Relaxed structures: Si

One point defect at a time was put into strained Si: O interstitial; Cu interstitial. The perfect cell has 32 atoms. Its lattice was held, and the atoms relaxed.

Si (R-3m), under -2% of biaxial strain in the (111) plane, relaxed in PBEsol (VASP):
{"group": "R-3m", "cell": {"a": 3.766, "c": 9.507}, "sites": [["Si", "6c", 0, 0, 0.1236]]}

A neutral O interstitial in Si (R-3m), under -2% of biaxial strain in the (111) plane, 32-atom cell, relaxed in PBEsol (VASP):
33
Lattice="7.5329 -4.3491 -3.1689 0 -8.6982 3.1689 -7.5329 -4.3491 -3.1689" pbc="T T T"
Si -3.801 -6.597 -4.631
Si 1.814 -9.792 -2.477
Si 0.04 -6.547 -2.488
Si 3.737 -6.46 -2.477
Si -0.043 -13.037 -2.415
Si -1.908 -9.783 -2.433
Si -3.788 -6.568 -2.329
Si -1.855 -3.221 -2.329
Si -3.738 -13.064 -2.013
Si 3.795 -8.715 -2.015
Si -1.836 -5.464 -1.743
Si 0 -15.222 -1.636
Si 1.863 -11.953 -1.623
Si 5.616 -11.922 -1.608
Si -3.783 -8.73 -1.567
Si -0.031 -8.689 -1.604
Si 7.483 -8.688 -1.608
Si -5.682 -5.429 -1.628
Si 1.859 -5.414 -1.604
Si 5.634 -5.422 -1.623
Si -1.837 -11.893 -1.463
O 4.138 -8.913 -0.43
Si -1.816 -5.475 0.552
Si -5.663 -11.952 0.728
Si 1.868 -11.94 0.736
Si 5.619 -11.928 0.754
Si -3.78 -8.689 0.75
Si -0.039 -8.686 0.752
Si 1.853 -5.409 0.752
Si -0.015 -2.167 0.75
Si -3.789 -10.848 1.541
Si 0.02 -10.843 1.602
Si 1.832 -7.582 1.568

A neutral Cu interstitial in Si (R-3m), under -2% of biaxial strain in the (111) plane, 32-atom cell, relaxed in PBEsol (VASP):
{"group": "R3m", "cell": {"a": 15.066, "c": 9.507}, "sites": [["Cu", "3a", 0, 0, 0.9884], ["Si", "3a", 0, 0, 0.4923], ["Si", "3a", 0, 0, 0.7372], ["Si", "9b", 0.0042, 0.5021, 0.5043], ["Si", "9b", 0.0836, 0.1672, 0.1691], ["Si", "9b", 0.084, 0.168, 0.4149], ["Si", "9b", 0.1666, 0.0833, 0.8341], ["Si", "9b", 0.1668, 0.3335, 0.0831], ["Si", "9b", 0.1715, 0.0858, 0.0849], ["Si", "18c", 0.0833, 0.4166, 0.1689], ["Si", "18c", 0.0835, 0.4163, 0.4152]]}
